Relaxed structures: RbCeSe2

Films of RbCeSe2 with (11-20) faces were cut to different thicknesses. Each has the bulk's composition, and bare surfaces. The in-plane lattice was held at the bulk's, and all atoms relaxed.

RbCeSe2 (R-3m), spin-polarized, relaxed in PBEsol (VASP):
{"group": "R-3m", "cell": {"a": 4.328, "c": 23.557}, "sites": [["Ce", "3b", 0, 0, 0.5], ["Rb", "3a", 0, 0, 0], ["Se", "6c", 0, 0, 0.2337]]}

RbCeSe2 (R-3m), spin-polarized, relaxed in r2SCAN (VASP):
{"group": "R-3m", "cell": {"a": 4.416, "c": 23.796}, "sites": [["Ce", "3b", 0, 0, 0.5], ["Rb", "3a", 0, 0, 0], ["Se", "6c", 0, 0, 0.2338]]}

RbCeSe2 (R-3m), spin-polarized, relaxed in MS1 (VASP):
{"group": "R-3m", "cell": {"a": 4.434, "c": 23.943}, "sites": [["Ce", "3b", 0, 0, 0.5], ["Rb", "3a", 0, 0, 0], ["Se", "6c", 0, 0, 0.233]]}

The (11-20) surface of RbCeSe2 (R-3m), 4.3 Å film, spin-polarized, relaxed in PBEsol (VASP):
8
Lattice="8.2402 -0.0095 0 -2.2646 7.1455 0 0 0 15.1559" pbc="T T F"
Rb -1.132 3.573 6.319
Se 1.855 1.592 6.449
Se 4.121 5.544 6.449
Ce 4.12 -0.005 7.118
Ce 2.988 3.568 8.038
Se 5.253 1.972 8.707
Se 0.722 5.164 8.707
Rb 0 0 8.837

The (11-20) surface of RbCeSe2 (R-3m), 4.3 Å film, spin-polarized, relaxed in MS1 (VASP):
8
Lattice="8.381 -0.0291 0 -2.3201 7.3205 0 0 0 15.1559" pbc="T T F"
Rb -1.16 3.66 6.279
Se 1.91 1.582 6.433
Se 4.151 5.709 6.433
Ce 4.191 -0.015 7.177
Ce 3.03 3.646 7.979
Se 5.311 2.049 8.723
Se 0.75 5.242 8.723
Rb 0 0 8.876
